Magnetic moments of HgCr2O5 (Cmcm)

The starting structure is that of LiV2O5 (Cmcm), with V replaced by Cr, and Li replaced by Hg.

VASP relaxed the atoms and the lattice in PBE+U, with PBE PAW potentials (O, Cr_pv, Hg), a 520 eV cutoff, Gaussian smearing of 0.05 eV, U = 3.7 eV on Cr d and 7×7×2 k-points along the computed cell's own vectors. r2SCAN was run once at that geometry, with no U, from the same starting spins. Its potential for Cr has the 3p shell in the core. The spins are collinear and spin–orbit coupling is left out, so no moment has an orbital part. An atom's moment is the part within a sphere round it, so the atoms' moments needn't add up to the cell's. In a test, such moments on V to Ni lay typically 0.2 to 0.4 μB from measured ordered moments. In a test, a search of spin orders like the one below ended with antiparallel spins for three in four known antiferromagnets, and with parallel ones for seven in eight ferromagnets.

Computing times, on virtual CPUs of a shared server
Method | k-points | Work | Runs | Total CPU time
PBE+U (VASP) | 7×7×2 | 1 cell of 16 atoms, relaxed | 7 | 3.5 h
r2SCAN (VASP) | 7×7×2 | 1 cell of 16 atoms, fixed geometry | 1 | 66 min
A total includes any relaxation, mostly from another method's geometry, and further runs for band edges, spin states, other properties or references, whose cells and meshes can differ.

A machine-learned potential finds that the relaxed structure, once disturbed, distorts and gains about 36 meV per atom or more. The PBE+U formation energy is against the pure elements, each relaxed by the same method but with no U on Cr. It includes the fitted corrections of Wang et al. (2021) that the Materials Project uses: −0.687 eV for each O and −1.999 eV for each Cr. In a test on known compounds, such values lay typically 0.05 eV per atom from measured enthalpies, and over 0.18 in one case of ten. It doesn't show whether the crystal is stable against other compounds.

The crystal is orthorhombic (Cmcm). Its 16-atom cell in extended XYZ format, in Å:
16
Lattice="1.7354 -5.5374 0 1.7354 5.5374 0 0 0 12.192" pbc="T T T"
O 1.735 4.731 1.374
O 1.735 2.358 3.048
O 1.735 -2.358 9.144
O 1.735 -3.156 0.858
O 1.735 -4.731 7.47
O 1.735 4.731 4.722
O 1.735 3.156 11.334
O 1.735 3.156 6.954
O 1.735 -3.156 5.238
O 1.735 -4.731 10.818
Cr 1.735 -3.058 7.318
Cr 1.735 -3.058 10.97
Cr 1.735 3.058 1.222
Cr 1.735 3.058 4.874
Hg 1.735 4.847 9.144
Hg 1.735 -4.847 3.048

Spin moments in μB, in the same order of atoms:
PBE+U: 0.14 0.00 0.00 0.07 −0.14 −0.14 0.07 −0.07 −0.07 0.14 2.07 −2.07 −2.07 2.07 0.00 0.00
r2SCAN: 0.11 0.00 0.00 0.05 −0.11 −0.11 0.05 −0.05 −0.05 0.11 1.93 −1.93 −1.93 1.93 0.00 0.00

Net spin moment of the 16-atom cell: PBE+U gives 0.00 μB, r2SCAN gives 0.00 μB
Formation energy: PBE+U gives −1.499 eV/atom
Volume: PBE+U gives 14.64 Å³ per atom

In PBE+U the state given has antiparallel spins that cancel, and a gap at the computed k-points. Its spins started with sizes of 4 μB on Cr. The crystal was first relaxed from a start with parallel spins, and two other patterns of signs were then tried at that geometry. The lower lay 7 meV per atom of Cr below the first state, so it was relaxed in its turn and is the one given. The first had parallel spins, with a net moment of 8.00 μB for this cell. So small a difference leaves the true order open. The relaxation kept the symmetry of the atoms and their starting spins. Any distortions of under 0.02 Å were then averaged out.